Relaxed structures: Be2C

Biaxial strain was applied to Be2C in the (110) plane. Positive strain is tensile. The atoms and the rest of the lattice relaxed, so that the only stress is the imposed one.

Be2C (Fm-3m), relaxed in LDA (Quantum ESPRESSO):
{"group": "Fm-3m", "cell": {"a": 4.266}, "sites": [["Be", "8c", 0.25, 0.25, 0.25], ["C", "4a", 0, 0, 0]]}

Be2C (Fm-3m), +0.8% biaxial strain in the (110) plane, relaxed in PBEsol (VASP):
{"group": "Immm", "cell": {"a": 3.047, "b": 3.076, "c": 4.35}, "sites": [["Be", "4j", 0, 0.5, 0.2502], ["C", "2a", 0, 0, 0]]}

Be2C (Fm-3m), +0.8% biaxial strain in the (110) plane, relaxed in LDA (Quantum ESPRESSO):
{"group": "Immm", "cell": {"a": 3.011, "b": 3.04, "c": 4.3}, "sites": [["Be", "4j", 0, 0.5, 0.2502], ["C", "2a", 0, 0, 0]]}

Be2C (Fm-3m), +1.6% biaxial strain in the (110) plane, relaxed in PBEsol (VASP):
{"group": "Immm", "cell": {"a": 3.042, "b": 3.1, "c": 4.385}, "sites": [["Be", "4j", 0, 0.5, 0.2506], ["C", "2a", 0, 0, 0]]}

Be2C (Fm-3m), +1.6% biaxial strain in the (110) plane, relaxed in LDA (Quantum ESPRESSO):
{"group": "Immm", "cell": {"a": 3.007, "b": 3.065, "c": 4.334}, "sites": [["Be", "4j", 0, 0.5, 0.2505], ["C", "2a", 0, 0, 0]]}

Be2C (Fm-3m), +2.4% biaxial strain in the (110) plane, relaxed in PBEsol (VASP):
{"group": "Immm", "cell": {"a": 3.037, "b": 3.125, "c": 4.419}, "sites": [["Be", "4j", 0, 0.5, 0.251], ["C", "2a", 0, 0, 0]]}

Be2C (Fm-3m), +2.4% biaxial strain in the (110) plane, relaxed in LDA (Quantum ESPRESSO):
{"group": "Immm", "cell": {"a": 3.002, "b": 3.089, "c": 4.368}, "sites": [["Be", "4j", 0, 0.5, 0.2509], ["C", "2a", 0, 0, 0]]}

Be2C (Fm-3m), +2.4% biaxial strain in the (110) plane, other dimensions held, relaxed in PBEsol (VASP):
{"group": "Immm", "cell": {"a": 3.052, "b": 3.125, "c": 4.419}, "sites": [["Be", "4j", 0, 0.5, 0.2509], ["C", "2a", 0, 0, 0]]}

Be2C (Fm-3m), +2.4% biaxial strain in the (110) plane, other dimensions held, relaxed in LDA (Quantum ESPRESSO):
{"group": "Immm", "cell": {"a": 3.016, "b": 3.089, "c": 4.368}, "sites": [["Be", "4j", 0, 0.5, 0.2508], ["C", "2a", 0, 0, 0]]}
